Relaxed structures: N2S3O2

In N2S3O2, every S atom was replaced by Se or Te. Each began in the structure of N2S3O2, and the atoms and the lattice relaxed within its symmetry.

N2S3O2 (C2/c), relaxed in rev-vdW-DF2 (VASP):
{"group": "C2/c", "cell": {"a": 16.221, "b": 4.465, "c": 6.569, "beta": 98.31}, "sites": [["N", "8f", 0.0705, 0.1244, 0.1964], ["O", "8f", 0.1749, 0.4763, 0.6069], ["S", "4e", 0, 0.3649, 0.25], ["S", "8f", 0.1556, 0.2022, 0.1291]]}

N2Te3O2 (C2/c), unstable to distortion according to a learned potential, relaxed in r2SCAN+D3(BJ) (VASP):
{"group": "C2/c", "cell": {"a": 19.558, "b": 3.871, "c": 6.551, "beta": 98.36}, "sites": [["N", "8f", 0.0705, 0.036, 0.7984], ["O", "8f", 0.1777, 0.4981, 0.7336], ["Te", "4e", 0, 0.3286, 0.25], ["Te", "8f", 0.1688, 0.006, 0.3314]]}
